Relaxed structures: AuAlPCl

In AuAlPCl, every Au atom was replaced by Ag or In. Each began in the structure of AuAlPCl, and the atoms and the lattice relaxed within its symmetry.

AuAlPCl (R3m), unstable to distortion according to a learned potential, relaxed in PBE+D3(BJ) (VASP) (doubtful):
{"group": "R3m", "cell": {"a": 3.668, "c": 19.763}, "sites": [["Al", "3a", 0, 0, 0.0158], ["Au", "3a", 0, 0, 0.4763], ["Cl", "3a", 0, 0, 0.2673], ["P", "3a", 0, 0, 0.7405]]}

InAlPCl (R3m), held on the lattice of AuAlPCl, relaxed in PBE+D3(BJ) (VASP):
{"group": "R3m", "cell": {"a": 3.668, "c": 19.76}, "sites": [["Al", "3a", 0, 0, 0.9874], ["Cl", "3a", 0, 0, 0.7324], ["In", "3a", 0, 0, 0.5105], ["P", "3a", 0, 0, 0.2696]]}
